Orthorhombic Hf3TiSi8 from first principles

Hf3TiSi8 was derived from TiSi2 (Fddd) by replacing 75% of the Ti by Hf in an ordered pattern.

We optimised the atoms and lattice with plane-wave PBE in Quantum ESPRESSO, keeping the symmetry. For comparison we relaxed it with the machine-learned potential PET-OMat-S.

Computing times, on virtual CPUs of a shared server
Method | k-points | One run
PBE (Quantum ESPRESSO) | 6×5×5 | 3.2 min on 8 CPUs
PET-OMat-S | n/a | under 1 s on 1 CPU
One run is the wall time to compute the 12-atom cell from scratch, at fixed geometry with those k-points, plus any analysis of its bands, orbitals and charges, which differs between methods.

The density of states is a broadened average over interpolated bands, and can be 20% or more from the value at the Fermi level itself.

The crystal is orthorhombic (C222). Its primitive cell in extended XYZ format, in Å:
12
Lattice="-4.9987 0 0 0 -4.2762 -4.4207 0 -4.2762 4.4207" pbc="T T T"
Si -2.475 -5.629 0.045
Si -0.025 -1.353 -0.045
Si -2.475 -2.924 -0.045
Si -0.025 -7.2 0.045
Si -3.749 -3.447 -2.21
Si -1.25 -3.508 2.21
Si -3.749 -5.105 2.21
Si -1.25 -5.045 -2.21
Hf -2.507 0 0
Hf -4.991 -4.276 0
Hf -3.749 -2.138 2.21
Ti -1.25 -2.138 -2.21

Property | PBE | PET-OMat-S
Formation energy (eV/atom) | −0.504 | −0.475
Volume per atom (Å³) | 15.75 | 15.77
Bulk modulus (GPa) | n/a | 132
Density of states within 0.4 eV of E_F (states/eV per atom) | 0.33 | n/a

It has no band gap in PBE, and the states at the Fermi level are mainly Hf d, Si p and Ti d.

At 0 K, PET-OMat-S finds no imaginary vibration in a supercell of 24 atoms. Its PBE energy of mixing from TiSi2 and HfSi2 in the Fddd structure is +13 meV/atom.